Relaxed structures from a DFT study of B on O's site in HfO2 (P21/c)

They can include metastable forms and reference structures, such as a clean host or a free molecule. Learned potentials proposed many of the starting structures, and made any amorphous part.

A periodic cell (BHf24O47, charge +1), relaxed in r2SCAN:
72
Lattice="5.9776 -5.1817 -5.2301 5.9776 5.1817 -5.2301 3.3847 0 10.4407" pbc="T T T"
O 8.525 0.895 -7.047
Hf 10.273 -0.162 -6.689
Hf 7.329 -2.773 -6.35
Hf 7.325 2.364 -6.311
O 9.027 -1.692 -6.033
O 10.692 1.334 -5.297
O 11.26 -1.346 -5.062
O 6.232 -1.24 -5.126
O 6.185 3.908 -5.102
O 8.03 -3.431 -4.419
O 8.007 1.765 -4.407
Hf 9.71 -2.337 -4.117
Hf 9.77 2.807 -4.131
Hf 12.008 0.207 -3.81
Hf 6.858 0.24 -3.697
O 8.57 -0.817 -3.427
O 5.425 -3.828 -2.75
O 10.418 1.331 -2.726
O 5.314 1.473 -2.732
O 5.773 -1.305 -2.513
O 10.881 -1.324 -2.513
O 6.114 4.104 -2.256
O 12.735 0.858 -1.864
O 2.509 0.889 -1.842
O 7.622 0.911 -1.791
Hf 14.436 -0.193 -1.575
Hf 4.207 -0.251 -1.535
Hf 9.338 -0.205 -1.534
B 6.985 4.961 -1.299
Hf 6.437 -2.912 -1.044
Hf 6.382 2.318 -1.047
O 8.214 -1.831 -0.9
O 3.018 -1.686 -0.798
O 7.92 3.853 -0.787
O 4.874 1.209 -0.121
O 9.979 1.283 -0.126
O 5.378 -1.285 0.09
O 10.505 -1.235 0.098
O 7.227 1.737 0.753
O 12.342 1.695 0.761
O 7.163 -3.373 0.856
Hf 8.92 -2.369 1.048
Hf 8.941 2.806 1.118
Hf 0.927 0.21 1.396
Hf 6.042 0.202 1.476
Hf 11.191 0.213 1.527
O 7.772 -0.824 1.739
O 12.989 -0.87 1.831
O 2.665 -0.793 1.772
O 7.736 4.303 1.784
O 9.559 -3.843 2.443
O 4.429 1.337 2.473
O 9.595 1.349 2.473
O 4.971 -1.339 2.701
O 10.061 -1.323 2.698
O 10.047 3.851 2.709
O 6.748 0.882 3.364
Hf 3.492 -0.173 3.627
Hf 8.466 -0.216 3.662
Hf 5.607 -2.846 4.109
Hf 5.553 2.397 4.077
O 7.3 -1.71 4.388
O 7.276 3.459 4.354
O 9.129 -3.906 5.041
O 9.104 1.244 5.072
O 3.996 1.258 5.064
O 4.433 -1.276 5.286
O 6.289 1.706 5.964
Hf 7.963 2.759 6.191
Hf 8.075 -2.357 6.284
Hf 5.135 0.203 6.733
O 6.848 -0.879 7

A periodic cell (BHf24O47, charge +3), relaxed in r2SCAN:
72
Lattice="5.9776 -5.1817 -5.2301 5.9776 5.1817 -5.2301 3.3847 0 10.4407" pbc="T T T"
O 8.445 0.855 -7.036
Hf 10.153 -0.23 -6.761
Hf 7.294 2.379 -6.308
O 9 -1.789 -6.014
O 10.79 1.249 -5.328
O 11.369 -1.231 -5.178
O 6.248 -1.245 -5.142
O 6.194 3.922 -5.11
O 7.965 1.807 -4.368
Hf 9.845 -2.261 -4.179
Hf 9.719 2.799 -4.145
O 8.003 -3.264 -3.743
Hf 6.873 0.206 -3.712
Hf 12.025 0.223 -3.728
O 8.717 -0.664 -3.573
O 5.362 -3.884 -2.662
O 5.298 1.346 -2.694
O 10.433 1.343 -2.715
O 10.978 -1.331 -2.56
O 5.767 -1.33 -2.535
O 5.801 3.864 -2.508
B 8.478 -3.388 -2.322
O 12.784 0.915 -1.874
O 7.576 0.736 -1.732
O 2.451 0.867 -1.716
Hf 9.381 -0.166 -1.63
Hf 4.181 -0.188 -1.529
Hf 14.448 -0.226 -1.532
O 8.308 -2.196 -1.423
Hf 6.278 -2.776 -1.109
Hf 6.432 2.347 -1.084
O 3.045 -1.732 -0.796
O 8.135 3.449 -0.829
O 10.015 1.237 -0.136
O 10.336 -1.289 0.042
O 4.831 1.251 -0.03
O 5.371 -1.284 0.059
O 7.201 -3.473 0.649
O 7.166 1.732 0.801
O 12.36 1.673 0.774
Hf 8.928 -2.499 1.056
Hf 8.892 2.787 1.086
Hf 0.864 0.127 1.549
Hf 6.07 0.153 1.468
Hf 11.109 0.217 1.495
O 7.74 -0.892 1.63
O 12.804 -0.9 1.812
O 2.614 -0.829 1.844
O 7.758 4.329 1.787
O 9.538 -3.828 2.499
O 9.527 1.322 2.474
O 4.941 -1.316 2.698
O 9.99 -1.337 2.678
O 4.039 1.482 2.692
O 10.031 3.843 2.734
O 6.625 0.845 3.348
Hf 8.442 -0.175 3.663
Hf 3.426 -0.335 3.757
Hf 10.624 -2.724 4.046
Hf 5.614 -2.821 4.146
Hf 5.565 2.393 4.189
O 7.323 -1.707 4.402
O 7.264 3.473 4.421
O 9.267 -3.912 5.139
O 9.077 1.243 5.086
O 4.013 1.17 5.183
O 4.523 -1.316 5.358
O 6.296 1.722 6.045
Hf 8.058 -2.363 6.288
Hf 8.025 2.793 6.314
Hf 5.145 0.174 6.778
O 6.862 -0.871 7.03

A periodic cell (BHf24O47, charge -2, atomic moments summing to 0.7 μB), relaxed in r2SCAN:
72
Lattice="5.9776 -5.1817 -5.2301 5.9776 5.1817 -5.2301 3.3847 0 10.4407" pbc="T T T"
O 8.502 0.874 -7.028
Hf 10.348 -0.16 -6.76
Hf 7.329 -2.79 -6.306
Hf 7.328 2.374 -6.304
O 9.043 -1.709 -6.046
O 10.677 1.34 -5.3
O 11.325 -1.301 -5.135
O 6.228 -1.242 -5.135
O 6.206 3.932 -5.115
O 8.015 -3.418 -4.372
O 7.987 1.782 -4.356
Hf 9.771 -2.361 -4.151
Hf 9.766 2.813 -4.102
Hf 12.117 0.249 -3.897
Hf 6.865 0.197 -3.697
O 8.6 -0.846 -3.449
O 5.173 -3.802 -2.822
O 5.291 1.295 -2.743
O 10.399 1.303 -2.729
O 5.771 3.736 -2.56
O 10.91 -1.36 -2.536
O 5.773 -1.339 -2.531
O 7.566 0.759 -1.767
O 12.733 0.815 -1.849
O 2.497 0.873 -1.802
Hf 9.364 -0.236 -1.555
Hf 4.22 -0.22 -1.534
Hf 14.46 -0.214 -1.547
B 7.179 -4.795 -1.249
Hf 6.469 2.349 -1.101
Hf 6.381 -2.81 -1.04
O 8.202 -1.799 -0.855
O 8.319 3.188 -0.918
O 3.029 -1.705 -0.797
O 10.009 1.21 -0.119
O 4.863 1.26 -0.122
O 10.499 -1.259 0.095
O 5.316 -1.203 0.1
O 12.286 1.73 0.752
O 7.145 1.77 0.835
O 7.019 -3.145 1.028
Hf 8.929 2.763 1.048
Hf 8.884 -2.356 1.069
Hf 5.987 0.215 1.525
Hf 11.165 0.211 1.524
Hf 0.898 0.214 1.584
O 7.802 -0.734 1.733
O 7.805 4.33 1.73
O 12.866 -0.862 1.777
O 2.65 -0.78 1.797
O 9.546 -3.844 2.467
O 4.421 1.321 2.507
O 9.577 1.339 2.486
O 4.986 -1.381 2.684
O 10.047 -1.344 2.707
O 10.063 3.843 2.726
O 6.738 0.855 3.424
Hf 8.474 -0.204 3.662
Hf 3.32 -0.214 3.752
Hf 5.583 -2.855 4.066
Hf 5.564 2.378 4.12
O 7.307 -1.737 4.335
O 7.305 3.438 4.375
O 9.113 -3.906 5.056
O 9.116 1.247 5.083
O 4.023 1.276 5.123
O 4.507 -1.255 5.341
O 6.321 1.719 6.023
Hf 8.028 -2.364 6.257
Hf 8.043 2.796 6.285
Hf 5.13 0.218 6.736
O 6.845 -0.87 7.006

A periodic cell (BHf24O47, atomic moments summing to 0.6 μB), relaxed in r2SCAN:
72
Lattice="5.9776 -5.1817 -5.2301 5.9776 5.1817 -5.2301 3.3847 0 10.4407" pbc="T T T"
O 8.503 0.868 -7.032
Hf 10.278 -0.21 -6.744
Hf 7.31 -2.812 -6.317
B 13.214 0.031 -6.311
Hf 7.32 2.355 -6.299
O 9.006 -1.73 -6.033
O 10.7 1.296 -5.304
O 6.219 -1.262 -5.116
O 11.252 -1.339 -5.102
O 6.223 3.917 -5.124
O 8.005 -3.466 -4.369
O 8.003 1.746 -4.387
Hf 9.717 -2.36 -4.129
Hf 9.776 2.791 -4.131
Hf 12.023 0.211 -3.814
Hf 6.853 0.201 -3.697
O 8.572 -0.852 -3.414
O 5.344 -3.879 -2.748
O 5.271 1.277 -2.73
O 10.407 1.315 -2.725
O 5.751 3.739 -2.558
O 5.783 -1.384 -2.506
O 10.892 -1.338 -2.516
O 12.718 0.819 -1.824
O 2.497 0.851 -1.809
O 7.615 0.906 -1.793
Hf 14.449 -0.208 -1.553
Hf 4.227 -0.282 -1.534
Hf 9.334 -0.218 -1.535
Hf 6.338 2.324 -1.106
Hf 6.457 -2.954 -1.012
O 8.203 -1.824 -0.861
O 7.847 3.878 -0.857
O 3.023 -1.721 -0.786
O 4.856 1.216 -0.123
O 9.947 1.295 -0.136
O 5.371 -1.272 0.09
O 10.488 -1.223 0.099
O 7.202 1.767 0.743
O 12.295 1.715 0.772
O 7.088 -3.262 0.987
Hf 8.905 -2.363 1.077
Hf 8.928 2.798 1.117
Hf 0.906 0.145 1.512
Hf 6.048 0.211 1.472
Hf 11.153 0.214 1.53
O 7.798 -0.769 1.738
O 12.847 -0.872 1.79
O 2.661 -0.824 1.813
O 7.746 4.311 1.784
O 9.554 -3.854 2.464
O 4.444 1.334 2.481
O 9.56 1.355 2.491
O 4.993 -1.358 2.688
O 10.036 -1.342 2.721
O 10.049 3.837 2.706
O 6.74 0.876 3.385
Hf 8.463 -0.218 3.684
Hf 3.529 -0.144 3.652
Hf 5.601 -2.857 4.098
Hf 5.596 2.415 4.122
O 7.297 -1.727 4.383
O 7.314 3.448 4.4
O 9.106 -3.928 5.075
O 9.109 1.238 5.095
O 4.048 1.285 5.1
O 4.408 -1.266 5.285
O 6.321 1.715 6.019
Hf 8.063 -2.395 6.297
Hf 8.029 2.787 6.29
Hf 5.152 0.214 6.749
O 6.84 -0.909 7.011

A periodic cell (BHf24O47, charge +2, atomic moments summing to 0.6 μB), relaxed in r2SCAN:
72
Lattice="5.9776 -5.1817 -5.2301 5.9776 5.1817 -5.2301 3.3847 0 10.4407" pbc="T T T"
O 8.503 0.884 -7.043
Hf 10.195 -0.177 -6.703
Hf 7.31 -2.776 -6.344
Hf 7.311 2.368 -6.309
O 9.025 -1.706 -6.033
O 10.757 1.296 -5.316
O 11.285 -1.305 -5.077
O 6.228 -1.244 -5.121
O 6.19 3.909 -5.094
O 8.032 -3.429 -4.398
O 8.018 1.754 -4.412
Hf 9.726 -2.336 -4.123
Hf 9.761 2.798 -4.139
Hf 6.86 0.235 -3.698
Hf 11.997 0.212 -3.746
O 8.579 -0.818 -3.435
O 5.442 -3.81 -2.74
O 10.412 1.335 -2.722
O 5.307 1.469 -2.728
O 5.769 -1.289 -2.502
O 10.883 -1.327 -2.513
O 6.105 4.099 -2.24
O 2.493 0.887 -1.832
O 7.615 0.897 -1.787
O 12.731 0.852 -1.844
Hf 14.438 -0.202 -1.569
Hf 4.184 -0.238 -1.537
Hf 9.335 -0.207 -1.536
B 7.052 4.855 -1.356
Hf 6.41 -2.819 -1.054
Hf 6.368 2.29 -1.044
O 8.203 -1.842 -0.914
O 3.024 -1.701 -0.796
O 7.936 3.815 -0.81
O 4.865 1.21 -0.109
O 9.978 1.273 -0.118
O 5.379 -1.293 0.085
O 10.488 -1.245 0.093
O 7.16 -3.406 0.824
O 7.224 1.734 0.756
O 12.335 1.693 0.777
Hf 8.914 -2.387 1.051
Hf 8.937 2.797 1.13
Hf 0.914 0.217 1.388
Hf 6.052 0.2 1.487
Hf 11.165 0.205 1.513
O 7.768 -0.843 1.74
O 12.985 -0.869 1.828
O 2.663 -0.798 1.788
O 7.733 4.301 1.788
O 9.547 -3.848 2.45
O 4.43 1.336 2.48
O 9.585 1.344 2.477
O 4.98 -1.344 2.698
O 10.061 -1.329 2.7
O 10.046 3.846 2.713
O 6.745 0.872 3.369
Hf 3.535 -0.18 3.631
Hf 8.467 -0.223 3.667
Hf 5.606 -2.845 4.127
Hf 5.556 2.394 4.082
O 7.299 -1.716 4.394
O 7.278 3.45 4.356
O 9.13 -3.914 5.049
O 3.995 1.249 5.07
O 9.105 1.245 5.078
O 4.434 -1.284 5.287
O 6.281 1.704 5.971
Hf 7.955 2.745 6.189
Hf 8.063 -2.356 6.289
Hf 5.127 0.202 6.736
O 6.844 -0.876 7.008

A periodic cell (BHf24O47, charge +5), relaxed in r2SCAN:
72
Lattice="5.9776 -5.1817 -5.2301 5.9776 5.1817 -5.2301 3.3847 0 10.4407" pbc="T T T"
O 8.553 0.9 -7.087
Hf 10.204 -0.234 -6.778
Hf 7.289 -2.793 -6.296
Hf 7.314 2.345 -6.316
O 9.01 -1.742 -6.04
O 10.848 1.267 -5.313
O 6.185 3.894 -5.16
O 6.214 -1.282 -5.115
O 11.286 -1.281 -5.146
O 8.024 1.709 -4.445
O 8.032 -3.541 -4.35
Hf 9.68 -2.373 -4.158
Hf 9.735 2.778 -4.173
Hf 6.842 0.216 -3.724
Hf 11.791 0.176 -3.713
O 8.553 -0.86 -3.421
O 5.221 1.318 -2.75
O 5.552 -3.897 -2.653
O 10.357 1.324 -2.722
O 10.882 -1.312 -2.559
O 5.784 3.79 -2.556
O 5.736 -1.322 -2.529
O 12.722 0.8 -1.932
O 2.471 0.869 -1.846
O 7.586 0.954 -1.801
Hf 4.157 -0.229 -1.562
Hf 14.489 -0.127 -1.58
Hf 9.263 -0.218 -1.544
Hf 6.34 -2.666 -1.077
Hf 6.245 2.337 -1.143
O 8.164 -1.832 -0.879
O 3.005 -1.691 -0.769
O 4.866 1.228 -0.122
O 9.964 1.215 -0.101
O 5.382 -1.277 0.052
O 10.479 -1.32 0.057
B 8.127 -4.771 0.303
O 7.293 -3.612 0.698
O 12.329 1.673 0.734
O 7.225 1.908 0.698
Hf 8.99 -2.299 1.109
Hf 9.032 2.661 1.135
Hf 0.846 0.075 1.437
Hf 6.1 0.248 1.448
O 7.947 4.595 1.369
Hf 11.181 0.179 1.506
O 7.772 -0.831 1.701
O 12.873 -0.899 1.751
O 2.589 -0.924 1.929
O 9.547 -3.788 2.54
O 9.593 1.309 2.512
O 4.445 1.351 2.527
O 5.06 -1.387 2.588
O 10.059 -1.312 2.711
O 10.004 3.84 2.673
O 6.756 0.862 3.324
Hf 3.653 -0.229 3.519
Hf 8.468 -0.234 3.695
Hf 5.682 2.464 4.049
Hf 5.623 -2.869 4.101
O 1.756 -0.124 4.248
O 7.357 3.435 4.221
O 7.308 -1.755 4.38
O 9.104 -3.968 5.113
O 9.094 1.231 5.087
O 4.367 -1.388 5.163
O 3.61 1.007 5.301
O 6.191 1.717 5.906
Hf 8.006 2.747 6.247
Hf 8.046 -2.396 6.28
Hf 5.133 0.184 6.78
O 6.804 -0.921 6.997

A periodic cell (BHf24O47, charge +4, atomic moments summing to 0.6 μB), relaxed in r2SCAN:
72
Lattice="5.9776 -5.1817 -5.2301 5.9776 5.1817 -5.2301 3.3847 0 10.4407" pbc="T T T"
O 8.541 0.894 -7.082
Hf 10.202 -0.252 -6.772
Hf 7.302 -2.807 -6.284
Hf 7.294 2.339 -6.334
O 9.014 -1.757 -6.027
O 10.866 1.237 -5.324
O 11.296 -1.302 -5.152
O 6.22 -1.286 -5.109
O 6.195 3.896 -5.119
O 8.034 1.678 -4.466
O 8.033 -3.542 -4.338
Hf 9.71 -2.416 -4.151
Hf 9.745 2.757 -4.182
Hf 11.813 0.145 -3.733
Hf 6.863 0.193 -3.716
O 8.578 -0.892 -3.422
O 5.457 -3.891 -2.692
O 5.249 1.303 -2.747
O 10.384 1.303 -2.738
O 10.911 -1.353 -2.565
O 5.755 -1.35 -2.522
O 5.801 3.788 -2.514
O 12.738 0.738 -1.927
O 2.476 0.845 -1.822
O 7.591 0.871 -1.801
Hf 4.185 -0.249 -1.545
Hf 9.289 -0.239 -1.546
Hf 14.505 -0.128 -1.502
O 7.634 -4.636 -1.241
Hf 6.401 -2.738 -1.106
Hf 6.347 2.319 -1.114
O 8.173 -1.787 -0.833
O 2.992 -1.702 -0.776
O 4.875 1.207 -0.107
O 9.989 1.221 -0.127
O 5.379 -1.311 0.059
O 10.499 -1.31 0.066
B 8.077 -4.571 0.195
O 12.345 1.657 0.721
O 7.27 -3.503 0.813
O 7.179 1.835 0.789
Hf 8.979 2.7 1.008
O 7.874 4.61 1.036
Hf 8.998 -2.267 1.141
Hf 0.855 0.087 1.505
Hf 6.06 0.206 1.475
Hf 11.173 0.2 1.508
O 7.775 -0.823 1.738
O 12.872 -0.91 1.765
O 2.577 -0.954 1.918
O 9.586 1.324 2.472
O 9.535 -3.802 2.561
O 5.025 -1.403 2.609
O 4.426 1.29 2.553
O 9.905 3.859 2.648
O 10.078 -1.314 2.725
O 6.735 0.822 3.378
Hf 3.569 -0.299 3.568
Hf 8.472 -0.225 3.691
Hf 5.637 -2.88 4.087
Hf 5.679 2.426 4.068
O 7.358 3.413 4.25
O 7.339 -1.788 4.361
O 9.124 -3.974 5.139
O 9.098 1.234 5.085
O 4.493 -1.328 5.197
O 3.585 1.036 5.298
O 6.181 1.709 5.939
Hf 8.046 -2.399 6.291
Hf 8.009 2.736 6.274
Hf 5.118 0.165 6.791
O 6.805 -0.933 7.014

A periodic cell (BHf24O47, charge +3), relaxed in r2SCAN:
72
Lattice="5.9776 -5.1817 -5.2301 5.9776 5.1817 -5.2301 3.3847 0 10.4407" pbc="T T T"
O 8.529 0.897 -7.057
Hf 10.189 -0.265 -6.766
Hf 7.309 -2.809 -6.278
Hf 7.316 2.367 -6.329
O 9.027 -1.747 -6.029
O 10.863 1.253 -5.33
O 6.233 -1.257 -5.109
O 11.344 -1.278 -5.149
O 6.194 3.903 -5.148
O 8.025 -3.482 -4.373
O 8.026 1.732 -4.412
Hf 9.732 2.784 -4.153
Hf 9.754 -2.4 -4.15
Hf 6.878 0.206 -3.711
Hf 11.995 0.159 -3.746
O 8.604 -0.866 -3.436
O 5.434 -3.872 -2.709
O 5.289 1.339 -2.741
O 10.402 1.284 -2.743
O 5.755 -1.311 -2.539
O 10.936 -1.329 -2.541
O 5.809 3.848 -2.529
O 12.791 0.941 -1.959
O 7.585 0.775 -1.761
O 2.497 0.858 -1.786
Hf 9.355 -0.193 -1.579
Hf 14.442 -0.224 -1.584
Hf 4.207 -0.175 -1.526
Hf 6.211 -2.718 -1.153
Hf 6.442 2.368 -1.107
O 8.243 -2.033 -0.925
O 8.169 3.462 -0.853
O 3.062 -1.722 -0.794
B 8.331 -3.546 -0.7
O 4.876 1.252 -0.113
O 10.019 1.267 -0.148
O 5.381 -1.27 0.085
O 10.42 -1.252 0.109
O 7.4 -3.592 0.529
O 12.352 1.683 0.741
O 7.201 1.728 0.784
Hf 8.917 2.792 1.049
Hf 9.008 -2.279 1.245
Hf 0.85 0.138 1.43
Hf 6.028 0.241 1.494
Hf 11.154 0.244 1.509
O 2.58 -0.855 1.836
O 7.735 -0.875 1.772
O 12.837 -0.898 1.8
O 7.733 4.288 1.772
O 9.585 -3.828 2.486
O 4.454 1.305 2.49
O 9.575 1.335 2.474
O 4.966 -1.399 2.653
O 10.042 3.846 2.701
O 10.075 -1.299 2.765
O 6.753 0.874 3.39
Hf 3.463 -0.348 3.637
Hf 8.476 -0.179 3.706
Hf 5.62 -2.834 4.108
Hf 5.6 2.394 4.077
O 7.315 -1.707 4.402
O 7.264 3.479 4.391
O 3.737 1.308 4.991
O 9.109 -3.949 5.085
O 9.11 1.261 5.09
O 4.535 -1.221 5.295
O 6.199 1.713 5.972
Hf 8.048 -2.37 6.257
Hf 7.998 2.777 6.281
Hf 5.177 0.155 6.796
O 6.857 -0.892 7.033

A periodic cell (BHf24O47, charge -3), relaxed in r2SCAN:
72
Lattice="5.9776 -5.1817 -5.2301 5.9776 5.1817 -5.2301 3.3847 0 10.4407" pbc="T T T"
O 8.518 0.891 -7.051
Hf 10.341 -0.169 -6.786
Hf 7.315 -2.797 -6.313
Hf 7.364 2.393 -6.313
O 9.012 -1.694 -6.059
O 10.688 1.357 -5.324
O 6.216 -1.218 -5.153
O 11.273 -1.285 -5.126
O 6.195 3.943 -5.142
O 7.989 -3.423 -4.391
O 8.001 1.808 -4.377
Hf 9.742 -2.366 -4.168
Hf 12.114 0.247 -3.912
Hf 6.854 0.23 -3.704
O 8.584 -0.83 -3.46
O 5.186 -3.79 -2.831
O 5.251 1.261 -2.826
O 10.405 1.32 -2.751
O 5.667 3.686 -2.655
O 5.794 -1.342 -2.545
O 10.893 -1.342 -2.549
O 12.73 0.842 -1.87
O 7.553 0.827 -1.791
O 2.51 0.889 -1.815
Hf 4.274 -0.169 -1.55
Hf 9.333 -0.211 -1.578
Hf 14.448 -0.199 -1.555
B 7.089 -4.934 -1.264
Hf 6.408 -2.86 -1.072
Hf 6.613 2.589 -1.087
O 8.567 3.056 -0.964
O 8.204 -1.791 -0.881
O 3.054 -1.677 -0.814
O 10.05 1.175 -0.111
O 4.896 1.314 -0.147
O 10.492 -1.275 0.082
O 5.338 -1.173 0.082
O 12.294 1.745 0.741
O 7.176 1.861 0.827
O 7.033 -3.156 0.987
Hf 8.889 -2.349 1.048
Hf 3.825 -2.339 1.105
Hf 9 2.769 1.072
Hf 11.172 0.209 1.499
Hf 5.991 0.264 1.48
Hf 0.876 0.173 1.632
O 12.84 -0.865 1.737
O 7.806 -0.705 1.692
O 7.828 4.347 1.708
O 2.659 -0.77 1.768
O 9.55 -3.836 2.457
O 4.418 1.339 2.478
O 9.595 1.347 2.473
O 5.013 -1.354 2.65
O 10.034 -1.335 2.691
O 10.07 3.851 2.724
O 6.746 0.883 3.387
Hf 8.467 -0.193 3.637
Hf 3.207 -0.217 3.74
Hf 5.561 -2.821 4.052
Hf 5.525 2.375 4.088
O 7.3 -1.716 4.315
O 7.279 3.448 4.335
O 9.079 -3.882 5.028
O 9.129 1.268 5.04
O 3.989 1.277 5.112
O 4.559 -1.245 5.363
O 6.296 1.713 5.977
Hf 8.034 -2.349 6.244
Hf 8.018 2.77 6.23
Hf 5.138 0.223 6.729
O 6.853 -0.862 6.999

A periodic cell (BHf48O95, charge -3), relaxed in r2SCAN:
144
Lattice="-4.249 10.3634 -5.2171 -4.249 -10.3634 -5.2171 -6.8419 0 10.4537" pbc="T T T"
Hf -7.583 0.19 -8.754
O -8.78 -1.469 -7.824
O -6.891 -4.382 -6.996
Hf -10.105 -0.155 -6.756
B -7.324 0.337 -6.487
Hf -7.918 -2.709 -6.316
Hf -8.065 2.35 -6.246
O -5.989 -2.099 -6.127
O -6.292 3.439 -6.024
O -4.513 -9.09 -5.361
O -4.42 -4.003 -5.291
O -9.757 1.334 -5.279
O -4.461 1.283 -5.286
O -4.478 6.434 -5.34
O -9.13 -1.301 -5.116
O -7.289 -3.401 -4.379
O -7.453 2.03 -4.177
Hf -5.582 7.975 -4.156
Hf -5.572 -7.541 -4.149
Hf -10.669 -2.353 -4.147
Hf -5.508 -2.418 -4.13
Hf -5.592 2.825 -4.122
Hf -8.333 0.247 -3.874
Hf -3.333 -4.993 -3.679
Hf -8.463 -4.938 -3.71
Hf -3.342 0.224 -3.69
Hf -8.47 5.412 -3.678
Hf -3.347 5.404 -3.688
O -6.666 -0.854 -3.479
O -6.751 -6.022 -3.43
O -11.858 -0.861 -3.409
O -6.694 4.431 -3.44
O -5.059 -8.973 -2.799
O -10.039 -3.851 -2.727
O -4.899 -3.849 -2.712
O -10.031 1.338 -2.701
O -4.927 1.331 -2.719
O -4.905 6.483 -2.739
O -4.446 -6.492 -2.501
O -9.53 -1.343 -2.526
O -4.412 -1.335 -2.474
O -4.438 3.827 -2.502
O -9.546 3.86 -2.463
O -7.726 -4.301 -1.807
O -2.601 -4.322 -1.779
O -7.714 0.825 -1.818
O -12.822 0.862 -1.779
O -2.611 0.865 -1.793
O -7.721 6.058 -1.775
Hf -6.009 -5.398 -1.516
Hf -11.073 -0.209 -1.544
Hf -6.004 -0.214 -1.528
Hf -5.973 5.007 -1.529
Hf -8.898 -2.794 -1.1
Hf -3.786 -2.802 -1.083
Hf -8.869 2.342 -1.109
Hf -3.791 2.37 -1.089
Hf -8.861 7.587 -1.067
O -7.205 -6.871 -0.792
O -12.264 -1.727 -0.798
O -7.168 -1.732 -0.822
O -2.069 -1.722 -0.828
O -7.16 3.455 -0.835
O -2.066 3.452 -0.837
O -7.168 8.674 -0.805
O -10.458 -3.915 -0.108
O -5.37 -3.892 -0.123
O -10.46 1.257 -0.096
O -5.363 1.258 -0.121
O -10.456 6.447 -0.101
O -5.314 6.456 -0.124
O -9.982 -6.42 0.128
O -9.955 -1.244 0.09
O -4.873 -1.242 0.124
O -9.978 3.926 0.139
O -4.867 3.938 0.113
O -4.938 -6.358 0.152
O -8.188 -8.6 0.841
O -8.154 -3.449 0.812
O -3.081 -3.43 0.816
O -8.146 1.717 0.798
O -3.078 1.76 0.8
O -8.148 6.908 0.82
O -13.267 -3.427 0.857
O -13.283 1.736 0.866
Hf -6.427 -7.554 1.122
Hf -6.432 -2.366 1.087
Hf -11.52 -2.35 1.111
Hf -11.551 2.786 1.112
Hf -6.435 2.808 1.075
Hf -9.324 -4.955 1.546
Hf -4.184 0.225 1.546
Hf -9.331 5.403 1.536
Hf -9.346 0.207 1.551
O -7.62 -6.032 1.84
O -7.594 -0.851 1.799
O -2.503 -0.851 1.779
O -12.645 -0.805 1.794
O -12.696 4.322 1.823
O -7.609 4.314 1.804
O -10.911 -3.871 2.516
O -5.782 -3.832 2.504
O -10.889 1.337 2.528
O -5.785 1.344 2.497
O -10.885 6.524 2.512
O -10.404 -6.53 2.744
O -10.31 -1.395 2.678
O -5.299 -1.327 2.736
O -10.401 3.846 2.75
O -5.298 3.851 2.725
O -10.396 9.032 2.741
O -8.587 -4.298 3.442
O -8.575 0.873 3.425
O -3.456 0.883 3.423
O -8.584 6.047 3.439
Hf -11.975 -5.407 3.709
Hf -6.868 -5.396 3.723
Hf -6.863 -0.215 3.699
Hf -11.971 4.951 3.727
Hf -6.863 4.964 3.702
Hf -12.11 -0.213 3.774
Hf -4.626 2.368 4.133
Hf -9.764 -8.016 4.179
Hf -9.78 -2.79 4.151
Hf -9.771 2.358 4.16
Hf -9.748 7.581 4.165
O -8.042 -6.907 4.438
O -8.033 -1.723 4.423
O -8.035 3.456 4.419
O -6.213 1.259 5.103
O -10.828 -6.461 5.347
O -5.726 -1.245 5.348
O -10.846 9.095 5.333
O -10.786 -1.257 5.396
O -10.827 3.938 5.356
O -8.988 1.718 6.045
O -9.002 -3.452 6.067
Hf -7.3 -2.369 6.32
Hf -7.281 2.811 6.312
Hf -5.07 0.227 6.757
O -8.45 -0.851 7.038
O -8.457 4.318 7.022
O -6.636 1.33 7.72
Hf -7.712 -0.211 8.949
